Computed properties of Al4As3PO16 (I-4)

Al4As3PO16 was derived from AlAsO4 (I-4) by replacing 25% of the As by P in an ordered pattern.

The geometry is from PBEsol (GPAW, 800 eV cutoff) under symmetry constraints. Single-point runs followed with the hybrid HSE06@PBE (GPAW). Values from the machine-learned potential MACE-MPA-0+D3(BJ) follow a separate relaxation.

Computing times, on virtual CPUs of a shared server
Method | k-points | One run
PBEsol (GPAW) | 3×3×3 | 6.4 min on 4 CPUs
HSE06@PBE (GPAW) | 2×2×2 | 4.9 min on 6 CPUs
MACE-MPA-0+D3(BJ) | n/a | under 1 s on 1 CPU
One run is the wall time to compute the 24-atom cell from scratch, at fixed geometry with those k-points, plus any analysis of its bands, orbitals and charges, which differs between methods.

The formation energy's elemental references include orthorhombic P.

data_Al4As3PO16
_symmetry_space_group_name_H-M 'I-4'
_symmetry_Int_Tables_number 82
_cell_length_a 7.18
_cell_length_b 7.18
_cell_length_c 15.08
_cell_angle_alpha 90
_cell_angle_beta 90
_cell_angle_gamma 90
loop_
_atom_site_label
_atom_site_fract_x
_atom_site_fract_y
_atom_site_fract_z
O1 0.1682 0.0587 0.5576
O2 0.4535 0.191 0.1873
O3 0.1908 0.053 0.0619
O4 0.0607 0.315 0.186
Al1 0.2577 0.2523 0.1229
P1 0 0 0.5
As1 0.5 0 0.25
As2 0 0 0
As3 0 0.5 0.25

Property | Method and value
Band gap (eV) | PBEsol gives 4.49, HSE06@PBE gives 6.42
Formation energy (eV/atom) | PBEsol gives −2.116, MACE-MPA-0+D3(BJ) gives −2.311
Volume per atom (Å³) | PBEsol gives 16.20, MACE-MPA-0+D3(BJ) gives 16.25
Bulk modulus (GPa) | MACE-MPA-0+D3(BJ) gives 20
Harmonic-mean electron mass (m_e) | PBEsol gives 0.630

In PBEsol the gap is direct in this ordered cell; the valence edge is mainly O p; the conduction edge is mainly O s, O p and As s.

At 0 K, MACE-MPA-0+D3(BJ) finds no imaginary vibration at the zone centre.